Relaxed structures: Ta2TiMoS8

One point defect at a time was put into Ta2TiMoS8: Ta vacancy (site 2 of 2); Mo-on-Ta antisite (site 2 of 2). The perfect cell has 24 atoms. Its lattice was held, and the atoms relaxed.

A neutral Ta vacancy (site 2 of 2) in Ta2TiMoS8 (Pmm2), 24-atom cell, relaxed in r2SCAN+D3(BJ) (VASP):
{"group": "Amm2", "cell": {"a": 12.177, "b": 6.544, "c": 11.459}, "sites": [["Mo", "2b", 0.5, 0, 0.081], ["Mo", "2b", 0.5, 0, 0.5813], ["S", "4c", 0.1252, 0, 0.0846], ["S", "4c", 0.1291, 0, 0.5917], ["S", "4c", 0.3757, 0, 0.4157], ["S", "4c", 0.3758, 0, 0.9158], ["S", "8f", 0.1284, 0.2424, 0.8322], ["S", "8f", 0.3763, 0.2498, 0.1625], ["Ta", "2a", 0, 0, 0.9128], ["Ta", "4d", 0, 0.2412, 0.6717], ["Ti", "4e", 0.5, 0.25, 0.8345]]}

A neutral Ta vacancy (site 2 of 2) in Ta2TiMoS8 (Pmm2), 24-atom cell, relaxed in rev-vdW-DF2 (VASP):
{"group": "Amm2", "cell": {"a": 12.15, "b": 6.537, "c": 11.43}, "sites": [["Mo", "2b", 0.5, 0, 0.0813], ["Mo", "2b", 0.5, 0, 0.5816], ["S", "4c", 0.1267, 0, 0.0847], ["S", "4c", 0.1308, 0, 0.5909], ["S", "4c", 0.3745, 0, 0.9158], ["S", "4c", 0.3746, 0, 0.4156], ["S", "8f", 0.1301, 0.2434, 0.8327], ["S", "8f", 0.3748, 0.2497, 0.1626], ["Ta", "2a", 0, 0, 0.9129], ["Ta", "4d", 0, 0.2413, 0.6717], ["Ti", "4e", 0.5, 0.2499, 0.8337]]}

A neutral Mo-on-Ta antisite (site 2 of 2) in Ta2TiMoS8 (Pmm2), 24-atom cell, relaxed in r2SCAN+D3(BJ) (VASP):
{"group": "Amm2", "cell": {"a": 12.177, "b": 6.544, "c": 11.459}, "sites": [["Mo", "2a", 0, 0, 0.4169], ["Mo", "2b", 0.5, 0, 0.0825], ["Mo", "2b", 0.5, 0, 0.5825], ["S", "4c", 0.1263, 0, 0.5822], ["S", "4c", 0.129, 0, 0.0837], ["S", "4c", 0.3757, 0, 0.4172], ["S", "4c", 0.3757, 0, 0.9171], ["S", "8f", 0.1265, 0.2483, 0.3343], ["S", "8f", 0.3763, 0.25, 0.6639], ["Ta", "2a", 0, 0, 0.9188], ["Ta", "4d", 0, 0.2475, 0.167], ["Ti", "4e", 0.5, 0.25, 0.3359]]}

A neutral Mo-on-Ta antisite (site 2 of 2) in Ta2TiMoS8 (Pmm2), 24-atom cell, relaxed in rev-vdW-DF2 (VASP):
{"group": "Amm2", "cell": {"a": 12.15, "b": 6.537, "c": 11.43}, "sites": [["Mo", "2a", 0, 0, 0.4171], ["Mo", "2b", 0.5, 0, 0.0828], ["Mo", "2b", 0.5, 0, 0.5828], ["S", "4c", 0.1283, 0, 0.5818], ["S", "4c", 0.1304, 0, 0.0838], ["S", "4c", 0.3744, 0, 0.4171], ["S", "4c", 0.3745, 0, 0.917], ["S", "8f", 0.1283, 0.2475, 0.3346], ["S", "8f", 0.3748, 0.25, 0.1641], ["Ta", "2a", 0, 0, 0.9182], ["Ta", "4d", 0, 0.2488, 0.1672], ["Ti", "4e", 0.5, 0.25, 0.8353]]}
